Relaxed structures: Fe6Co

In Fe6Co, a fraction x of the Fe atoms was replaced by Mo. Every composition used one cell of 14 atoms with 12 of these sites, and the atoms and the lattice relaxed.

Fe9Mo3Co2 (Amm2), spin-polarized, relaxed in PBEsol:
{"group": "Amm2", "cell": {"a": 4.065, "b": 4.061, "c": 19.956}, "sites": [["Co", "2a", 0, 0, 0.0007], ["Co", "2b", 0.5, 0, 0.5005], ["Fe", "2a", 0, 0, 0.1441], ["Fe", "2a", 0, 0, 0.2837], ["Fe", "2a", 0, 0, 0.5742], ["Fe", "2a", 0, 0, 0.7127], ["Fe", "2a", 0, 0, 0.8567], ["Fe", "2b", 0.5, 0, 0.2135], ["Fe", "2b", 0.5, 0, 0.3569], ["Fe", "2b", 0.5, 0, 0.6434], ["Fe", "2b", 0.5, 0, 0.9277], ["Mo", "2a", 0, 0, 0.4274], ["Mo", "2b", 0.5, 0, 0.074], ["Mo", "2b", 0.5, 0, 0.7845]]}

Fe3Mo3Co (I4mm), spin-polarized, relaxed in r2SCAN:
{"group": "I4mm", "cell": {"a": 2.977, "c": 20.977}, "sites": [["Co", "2a", 0, 0, 0.0012], ["Fe", "2a", 0, 0, 0.1461], ["Fe", "2a", 0, 0, 0.7104], ["Fe", "2a", 0, 0, 0.8563], ["Mo", "2a", 0, 0, 0.2828], ["Mo", "2a", 0, 0, 0.4285], ["Mo", "2a", 0, 0, 0.5747]]}

Fe3Mo3Co (I4mm), spin-polarized, relaxed in PBEsol:
{"group": "I4mm", "cell": {"a": 2.943, "c": 20.575}, "sites": [["Co", "2a", 0, 0, 0.0007], ["Fe", "2a", 0, 0, 0.146], ["Fe", "2a", 0, 0, 0.7108], ["Fe", "2a", 0, 0, 0.8567], ["Mo", "2a", 0, 0, 0.2811], ["Mo", "2a", 0, 0, 0.4277], ["Mo", "2a", 0, 0, 0.5769]]}

FeMo5Co (Amm2), spin-polarized, unstable to distortion according to a learned potential, relaxed in PBEsol:
{"group": "Amm2", "cell": {"a": 4.359, "b": 4.36, "c": 20.786}, "sites": [["Co", "2a", 0, 0, 0.0003], ["Co", "2b", 0.5, 0, 0.5019], ["Fe", "2a", 0, 0, 0.2863], ["Fe", "2b", 0.5, 0, 0.6389], ["Mo", "2a", 0, 0, 0.1406], ["Mo", "2a", 0, 0, 0.432], ["Mo", "2a", 0, 0, 0.5681], ["Mo", "2a", 0, 0, 0.7129], ["Mo", "2a", 0, 0, 0.8601], ["Mo", "2b", 0.5, 0, 0.0684], ["Mo", "2b", 0.5, 0, 0.2128], ["Mo", "2b", 0.5, 0, 0.3602], ["Mo", "2b", 0.5, 0, 0.785], ["Mo", "2b", 0.5, 0, 0.9324]]}

Mo6Co (I4/mmm), spin-polarized, relaxed in r2SCAN:
{"group": "I4/mmm", "cell": {"a": 3.144, "c": 21.368}, "sites": [["Co", "2a", 0, 0, 0], ["Mo", "4e", 0, 0, 0.1389], ["Mo", "4e", 0, 0, 0.2863], ["Mo", "4e", 0, 0, 0.4323]]}

Mo6Co (I4/mmm), spin-polarized, relaxed in PBEsol:
{"group": "I4/mmm", "cell": {"a": 3.13, "c": 20.934}, "sites": [["Co", "2a", 0, 0, 0], ["Mo", "4e", 0, 0, 0.1379], ["Mo", "4e", 0, 0, 0.2874], ["Mo", "4e", 0, 0, 0.4345]]}
